WMoS2Te2 (Pm)

The starting structure is that of WTe2 (Pmn2_1), with half of the W replaced by Mo and half of the Te replaced by S in one ordered arrangement.

The geometry is from PBE+D3(BJ) (GPAW, 500 eV cutoff) under symmetry constraints.

Computing times, on virtual CPUs of a shared server
Method | k-points | One run
PBE+D3(BJ) (GPAW) | 5×10×3 | 2.2 min on 6 CPUs
One run is the wall time to compute the 12-atom cell from scratch, at fixed geometry with those k-points, plus any analysis of its bands, orbitals and charges, which differs between methods.

The density of states is a broadened average over interpolated bands, and can be 20% or more from the value at the Fermi level itself. The formation energy's elemental references include the S8 molecule. The k-mesh alone can make changes of about 3% in the density of states, so its trend here is hardly resolved.

Monoclinic, Pm (No. 6), with a = 6.008 Å, b = 3.277 Å, c = 13.038 Å, β = 92.2°
S 1b (0.743, 1/2, 0.9260), 1a (0.911, 0, 0.6362), 1b (0.112, 1/2, 0.1482), 1a (0.598, 0, 0.1184)
Mo 1b (0.008, 1/2, 0.5121), 1a (0.976, 0, 0.0263)
Te 1a (0.248, 0, 0.3835), 1b (0.736, 1/2, 0.3395), 1a (0.234, 0, 0.8619), 1b (0.410, 1/2, 0.6263)
W 1b (0.381, 1/2, 0.0166), 1a (0.645, 0, 0.4956)

Method | Formation energy (eV/atom) | Volume per atom (Å³) | Density of states within 0.4 eV of E_F (states/eV per atom)
PBE+D3(BJ) | −0.459 | 21.37 | 0.32

It has no band gap in PBE+D3(BJ), and the states at the Fermi level are mainly Mo d and W d.